Relaxed structures: CoRu

Films of CoRu with (11-20) faces were cut to different thicknesses. Each has the bulk's composition, and bare surfaces. Indices refer to the conventional cell of the ordered crystal (R-3m). On the cubic axes of the simpler crystal in which Ru and Co aren't told apart, (11-20) is of the type {110}. The in-plane lattice was held at the bulk's, and all atoms relaxed.

The (11-20) surface of CoRu (R-3m), 5.2 Å film, spin-polarized, relaxed in PBEsol (VASP):
8
Lattice="4.3864 -0.0007 0 -1.5178 4.2044 0 0 0 16.8694" pbc="T T F"
Ru -0.759 2.102 6.616
Co 2.193 0 6.691
Ru 0 0 7.727
Co 1.434 2.102 7.737
Co 2.193 0 9.132
Ru -0.759 2.102 9.143
Co 1.434 2.102 10.179
Ru 0 0 10.254

The (11-20) surface of CoRu (R-3m), 6.4 Å film, spin-polarized, relaxed in PBEsol (VASP):
10
Lattice="4.3864 -0.0007 0 -1.5178 4.2044 0 0 0 18.1591" pbc="T T F"
Ru -0.759 2.102 6.589
Co 2.193 0 6.682
Ru 0 0 7.722
Co 1.434 2.102 7.776
Co 2.193 0 9.08
Ru -0.759 2.102 9.08
Ru 0 0 10.437
Co 1.434 2.102 10.383
Co 2.193 0 11.477
Ru -0.759 2.102 11.57

The (11-20) surface of CoRu (R-3m), 7.7 Å film, spin-polarized, relaxed in PBEsol (VASP):
12
Lattice="4.3864 -0.0007 0 -1.5178 4.2044 0 0 0 19.4489" pbc="T T F"
Ru -0.759 2.102 6.607
Co 2.193 0 6.695
Ru 0 0 7.696
Co 1.434 2.102 7.762
Co 2.193 0 9.098
Ru -0.759 2.102 9.106
Ru 0 0 10.343
Co 1.434 2.102 10.351
Co 2.193 0 11.687
Ru -0.759 2.102 11.753
Ru 0 0 12.842
Co 1.434 2.102 12.753

The (11-20) surface of CoRu (R-3m), 9.0 Å film, spin-polarized, relaxed in PBEsol (VASP):
14
Lattice="4.3864 -0.0007 0 -1.5178 4.2044 0 0 0 20.7387" pbc="T T F"
Ru -0.759 2.102 6.576
Co 2.193 0 6.693
Ru 0 0 7.712
Co 1.434 2.102 7.782
Co 2.193 0 9.093
Ru -0.759 2.102 9.069
Ru 0 0 10.369
Co 1.434 2.102 10.369
Co 2.193 0 11.645
Ru -0.759 2.102 11.67
Ru 0 0 13.027
Co 1.434 2.102 12.957
Co 2.193 0 14.045
Ru -0.759 2.102 14.163
